Relaxed structures: Sr3WO6

In Sr3WO6, every O atom was replaced by S or Se. Each began in the structure of Sr3WO6, and the atoms and the lattice relaxed within its symmetry.

Sr3WO6 (C2/m), unstable to distortion according to a learned potential, relaxed in r2SCAN (VASP):
{"group": "C2/m", "cell": {"a": 10.123, "b": 5.916, "c": 6.0, "beta": 123.56}, "sites": [["O", "4i", 0.2125, 0.5, 0.8214], ["O", "8j", 0.0638, 0.271, 0.3477], ["Sr", "2a", 0, 0, 0], ["Sr", "4i", 0.2445, 0, 0.7234], ["W", "2d", 0, 0.5, 0.5]]}

Sr3WS6 (C2/m), unstable to distortion according to a learned potential, relaxed in PBEsol (VASP):
{"group": "C2/m", "cell": {"a": 11.711, "b": 6.927, "c": 7.198, "beta": 121.87}, "sites": [["S", "4i", 0.2168, 0.5, 0.8297], ["S", "8j", 0.071, 0.2603, 0.3476], ["Sr", "2a", 0, 0, 0], ["Sr", "4i", 0.2391, 0, 0.7191], ["W", "2d", 0, 0.5, 0.5]]}

Sr3WSe6 (C2/m), unstable to distortion according to a learned potential, relaxed in PBEsol (VASP):
{"group": "C2/m", "cell": {"a": 12.099, "b": 7.156, "c": 7.589, "beta": 121.3}, "sites": [["Se", "4i", 0.2178, 0.5, 0.8317], ["Se", "8j", 0.075, 0.2561, 0.3498], ["Sr", "2a", 0, 0, 0], ["Sr", "4i", 0.2347, 0, 0.7231], ["W", "2d", 0, 0.5, 0.5]]}
